Computed properties of LiAlSe2 (R-3m)

LiAlSe2 was derived from LiAlTe2 (Cm; itself made from GeTe by substitution) by replacing Te by Se.

How was it computed?
Structure relaxed by LDA in the program GPAW. Also run on that structure: G0W0@PBE (VASP) and mBJ (VASP). Relaxed separately: the machine-learned potential PET-OMat-S.

Computing times, on virtual CPUs of a shared server
Method | k-points | One run
LDA (GPAW) | 9×9×9 | 84 s on 2 CPUs
mBJ (VASP) | 9×9×9 | not given
HSE06@PBE (GPAW) | 5×5×5 | 70 s on 2 CPUs
G0W0@PBE (VASP) | 4×4×4 | not given
PET-OMat-S | n/a | under 1 s on 1 CPU
One run is the wall time to compute the 4-atom cell from scratch, at fixed geometry with those k-points, plus any analysis of its bands, orbitals and charges, which differs between methods.

The G0W0@PBE k-mesh misses a band edge, which was reached by a step of 0.13 eV along the LDA bands. In LDA, the valence edge lies off the points of symmetry and was only roughly located, which at times puts the hole mass 10% or more off.

What does the calculation predict?
Property | Method and value
Band gap (eV) | LDA gives 1.42, G0W0@PBE gives 2.55, mBJ gives 2.27
Formation energy (eV/atom) | LDA gives −1.065, PET-OMat-S gives −1.008
Volume per atom (Å³) | LDA gives 17.88, PET-OMat-S gives 19.06
Bulk modulus (GPa) | LDA gives 58, PET-OMat-S gives 48
Harmonic-mean electron mass (m_e) | LDA gives 0.406, mBJ gives 0.442
Harmonic-mean hole mass (m_e) | LDA gives 0.48, mBJ gives 0.55
Shear modulus (GPa) | LDA gives 42, PET-OMat-S gives 29

In LDA the gap is indirect; the valence edge is mainly Se p.

What has been measured?
A sample of this composition has been made, with a cell that fits Pna21 (Jomaa, 2023).

What is known of its stability?
At 0 K, LDA finds no imaginary vibration at the zone centre.

Where are the atoms?
The crystal is trigonal (R-3m). Its primitive cell in fractional coordinates:
a, b, c = 3.637, 3.637, 6.586 Å; α, β, γ = 106.03°, 106.03°, 60°
Li 0.0157 0.0157 0.0052
Al 0.5158 0.5158 0.5052
Se 0.2588 0.2588 0.7343
Se 0.7727 0.7727 0.2762

Li has 6 Se at 2.70 Å; Al has 6 Se at 2.54 Å.